Relaxed structures: B4SbAsP2

Shear strain was applied to B4SbAsP2 between [010] and [001]. The strain is the decrease of the right angle between them, in hundredths of a radian. Indices refer to the conventional cell of the ordered crystal (Pm). Only the atoms relaxed in the strained cells.

B4SbAsP2 (Pm), relaxed in HSE06 (VASP):
{"group": "Pm", "cell": {"a": 5.815, "b": 3.34, "c": 11.094, "beta": 90.07}, "sites": [["As", "1a", 0.3288, 0, 0.9381], ["As", "1a", 0.6722, 0, 0.1853], ["B", "1a", 0.3079, 0, 0.7498], ["B", "1a", 0.3226, 0, 0.234], ["B", "1a", 0.6778, 0, 0.9965], ["B", "1a", 0.6927, 0, 0.4868], ["B", "1b", 0.1387, 0.5, 0.5141], ["B", "1b", 0.1556, 0.5, 0.0033], ["B", "1b", 0.8487, 0.5, 0.2514], ["B", "1b", 0.8568, 0.5, 0.7654], ["P", "1b", 0.1564, 0.5, 0.6934], ["P", "1b", 0.1638, 0.5, 0.181], ["P", "1b", 0.838, 0.5, 0.9407], ["P", "1b", 0.8424, 0.5, 0.4337], ["Sb", "1a", 0.3268, 0, 0.4354], ["Sb", "1a", 0.6709, 0, 0.6878]]}

B4SbAsP2 (Pm), relaxed in PBEsol (GPAW):
{"group": "Pm", "cell": {"a": 5.81, "b": 3.339, "c": 11.095, "beta": 90.07}, "sites": [["As", "1a", 0.329, 0, 0.9381], ["As", "1a", 0.6721, 0, 0.1854], ["B", "1a", 0.3084, 0, 0.7496], ["B", "1a", 0.3223, 0, 0.2342], ["B", "1a", 0.6779, 0, 0.9964], ["B", "1a", 0.6924, 0, 0.4869], ["B", "1b", 0.1392, 0.5, 0.5141], ["B", "1b", 0.1553, 0.5, 0.0035], ["B", "1b", 0.8488, 0.5, 0.2518], ["B", "1b", 0.8565, 0.5, 0.7653], ["P", "1b", 0.1569, 0.5, 0.6932], ["P", "1b", 0.1637, 0.5, 0.1812], ["P", "1b", 0.8377, 0.5, 0.9408], ["P", "1b", 0.8422, 0.5, 0.4336], ["Sb", "1a", 0.3268, 0, 0.4352], ["Sb", "1a", 0.6708, 0, 0.6875]]}

B4SbAsP2 (Pm), relaxed in r2SCAN (VASP):
{"group": "Pm", "cell": {"a": 5.835, "b": 3.351, "c": 11.141, "beta": 90.07}, "sites": [["As", "1a", 0.3286, 0, 0.9381], ["As", "1a", 0.6722, 0, 0.1852], ["B", "1a", 0.3072, 0, 0.7498], ["B", "1a", 0.3223, 0, 0.2338], ["B", "1a", 0.6783, 0, 0.9965], ["B", "1a", 0.6933, 0, 0.4867], ["B", "1b", 0.1384, 0.5, 0.5143], ["B", "1b", 0.1552, 0.5, 0.0034], ["B", "1b", 0.849, 0.5, 0.2515], ["B", "1b", 0.8571, 0.5, 0.7656], ["P", "1b", 0.1559, 0.5, 0.6934], ["P", "1b", 0.1638, 0.5, 0.1809], ["P", "1b", 0.8382, 0.5, 0.9406], ["P", "1b", 0.8427, 0.5, 0.4337], ["Sb", "1a", 0.327, 0, 0.4354], ["Sb", "1a", 0.6707, 0, 0.6879]]}

B4SbAsP2 (Pm), +1.5% shear strain between [010] and [001], relaxed in HSE06 (VASP):
16
Lattice="3.3397 0.025 0 -0.0001 -0.0068 5.8148 -0.0832 -11.0946 -0.0001" pbc="T T T"
B 1.625 -5.379 0.806
B 1.586 -11.047 0.904
P 1.647 -3.39 0.909
P 1.601 -9.075 0.952
B -0.021 -2.778 1.79
B 3.271 -8.476 1.876
Sb -0.043 -6.266 1.901
As -0.001 -0.689 1.912
As -0.067 -9.043 3.908
Sb -0.02 -3.468 3.901
B 3.338 -0.019 3.941
B 3.293 -5.673 4.028
B 1.605 -8.298 4.935
P 1.623 -6.277 4.898
P 1.667 -0.651 4.873
B 1.648 -2.596 4.982

B4SbAsP2 (Pm), +1.5% shear strain between [010] and [001], relaxed in PBEsol (GPAW):
16
Lattice="3.3395 0.025 0 -0.0001 -0.0068 5.8095 -0.0832 -11.0946 -0.0001" pbc="T T T"
B 1.625 -5.379 0.808
B 1.586 -11.045 0.902
P 1.648 -3.392 0.911
P 1.601 -9.073 0.951
B -0.02 -2.78 1.791
B 3.27 -8.473 1.872
Sb -0.043 -6.268 1.899
As -0.001 -0.689 1.911
As -0.067 -9.042 3.905
Sb -0.019 -3.471 3.897
B 3.338 -0.019 3.938
B 3.292 -5.673 4.022
B 1.604 -8.294 4.931
P 1.623 -6.277 4.893
P 1.667 -0.65 4.867
B 1.648 -2.597 4.976

B4SbAsP2 (Pm), +1.5% shear strain between [010] and [001], relaxed in r2SCAN (VASP):
16
Lattice="3.3517 0.0251 0 -0.0001 -0.0069 5.8349 -0.0835 -11.141 0.0001" pbc="T T T"
B 1.631 -5.4 0.808
B 1.592 -11.091 0.906
P 1.653 -3.404 0.909
P 1.607 -9.114 0.956
B -0.02 -2.789 1.793
B 3.282 -8.513 1.88
Sb -0.043 -6.292 1.908
As -0.001 -0.692 1.918
As -0.067 -9.083 3.922
Sb -0.02 -3.482 3.913
B 3.305 -5.698 4.046
B 3.351 -0.019 3.958
P 1.629 -6.302 4.917
P 1.673 -0.656 4.891
B 1.611 -8.332 4.954
B 1.654 -2.605 5.001

B4SbAsP2 (Pm), +3% shear strain between [010] and [001], relaxed in HSE06 (VASP):
16
Lattice="3.3397 0.0501 0 -0.0001 -0.0068 5.8148 -0.1664 -11.0946 -0.0001" pbc="T T T"
B 1.581 -5.366 0.806
B 1.502 -11.034 0.904
P 1.625 -3.378 0.909
P 1.532 -9.062 0.952
B -0.041 -2.778 1.79
B 3.202 -8.451 1.875
Sb -0.086 -6.266 1.901
As -0.003 -0.689 1.912
As -0.134 -9.043 3.908
Sb -0.039 -3.468 3.901
B 3.337 0.006 3.941
B 3.247 -5.648 4.028
B 1.54 -8.286 4.935
P 1.576 -6.264 4.899
P 1.664 -0.639 4.874
B 1.626 -2.583 4.982

B4SbAsP2 (Pm), +3% shear strain between [010] and [001], relaxed in PBEsol (GPAW):
16
Lattice="3.3395 0.0501 0 -0.0001 -0.0068 5.8095 -0.1664 -11.0946 -0.0001" pbc="T T T"
B 1.58 -5.366 0.808
B 1.502 -11.032 0.902
P 1.625 -3.38 0.911
P 1.532 -9.06 0.951
B -0.041 -2.781 1.791
B 3.201 -8.448 1.872
Sb -0.086 -6.268 1.899
As -0.002 -0.689 1.912
As -0.133 -9.042 3.904
Sb -0.039 -3.472 3.897
B 3.337 0.006 3.938
B 3.245 -5.648 4.022
B 1.539 -8.282 4.931
P 1.576 -6.264 4.893
P 1.664 -0.638 4.867
B 1.626 -2.585 4.976

B4SbAsP2 (Pm), +3% shear strain between [010] and [001], relaxed in r2SCAN (VASP):
16
Lattice="3.3517 0.0503 0 -0.0001 -0.0069 5.8349 -0.167 -11.141 0.0001" pbc="T T T"
B 1.587 -5.387 0.808
B 1.508 -11.078 0.906
P 1.63 -3.392 0.909
P 1.537 -9.102 0.955
B -0.041 -2.789 1.792
B 3.213 -8.488 1.88
Sb -0.087 -6.292 1.909
As -0.003 -0.693 1.918
As -0.134 -9.083 3.922
Sb -0.04 -3.482 3.913
B 3.258 -5.673 4.046
B 3.349 0.006 3.958
P 1.582 -6.29 4.918
P 1.669 -0.643 4.891
B 1.546 -8.32 4.954
B 1.632 -2.592 5.001

B4SbAsP2 (Pm), +4.5% shear strain between [010] and [001], relaxed in HSE06 (VASP):
16
Lattice="3.3397 0.0751 0 -0.0002 -0.0068 5.8148 -0.2497 -11.0946 -0.0001" pbc="T T T"
B 1.537 -5.354 0.806
B 1.418 -11.021 0.904
P 1.602 -3.366 0.908
P 1.463 -9.05 0.952
B -0.062 -2.778 1.79
B 3.133 -8.426 1.875
Sb -0.129 -6.266 1.901
As -0.004 -0.689 1.913
As -0.2 -9.044 3.907
Sb -0.059 -3.468 3.9
B 3.335 0.032 3.941
B 3.2 -5.623 4.028
B 1.475 -8.273 4.935
P 1.53 -6.252 4.899
P 1.66 -0.626 4.874
B 1.605 -2.57 4.982

B4SbAsP2 (Pm), +4.5% shear strain between [010] and [001], relaxed in PBEsol (GPAW):
16
Lattice="3.3395 0.0751 0 -0.0002 -0.0068 5.8095 -0.2496 -11.0946 -0.0001" pbc="T T T"
B 1.536 -5.353 0.808
B 1.418 -11.019 0.902
P 1.603 -3.367 0.91
P 1.463 -9.048 0.95
B -0.061 -2.781 1.791
B 3.131 -8.423 1.872
Sb -0.129 -6.268 1.899
As -0.003 -0.689 1.912
As -0.2 -9.042 3.904
Sb -0.058 -3.472 3.896
B 3.336 0.031 3.939
B 3.198 -5.623 4.022
B 1.474 -8.269 4.932
P 1.529 -6.252 4.894
P 1.662 -0.626 4.868
B 1.604 -2.572 4.975

B4SbAsP2 (Pm), +4.5% shear strain between [010] and [001], relaxed in r2SCAN (VASP):
16
Lattice="3.3517 0.0754 0 -0.0002 -0.0069 5.8349 -0.2505 -11.141 0.0001" pbc="T T T"
B 1.542 -5.374 0.807
B 1.424 -11.066 0.906
P 1.607 -3.38 0.908
P 1.468 -9.089 0.955
B -0.061 -2.789 1.792
B 3.144 -8.462 1.88
Sb -0.13 -6.292 1.909
As -0.004 -0.693 1.919
As -0.201 -9.083 3.921
Sb -0.059 -3.482 3.912
B 3.212 -5.647 4.046
B 3.348 0.031 3.958
P 1.535 -6.277 4.918
P 1.666 -0.631 4.892
B 1.481 -8.307 4.955
B 1.61 -2.579 5.001
